Relaxed structures: MgSe

Films of MgSe with (110) faces were cut to different thicknesses. Each has the bulk's composition, and bare surfaces. The in-plane lattice was held at the bulk's, and all atoms relaxed.

MgSe (F-43m), relaxed in PBE+D3 (CP2K):
{"group": "F-43m", "cell": {"a": 5.964}, "sites": [["Mg", "4a", 0, 0, 0], ["Se", "4c", 0.25, 0.25, 0.25]]}

The (110) surface of MgSe (F-43m), 4.2 Å film, relaxed in PBEsol (Quantum ESPRESSO):
4
Lattice="5.9364 0 0 0 4.1976 0 0 0 15.0987" pbc="T T F"
Se 4.167 0 6.337
Mg 3.254 2.099 7.343
Mg 0.285 0 7.755
Se 1.199 2.099 8.762

The (110) surface of MgSe (F-43m), 4.2 Å film, relaxed in rSCAN (VASP):
4
Lattice="5.9347 0 0 0 4.1965 0 0 0 15.0987" pbc="T T F"
Se 4.195 0 6.349
Mg 3.224 2.098 7.268
Mg 0.256 0 7.83
Se 1.227 2.098 8.75
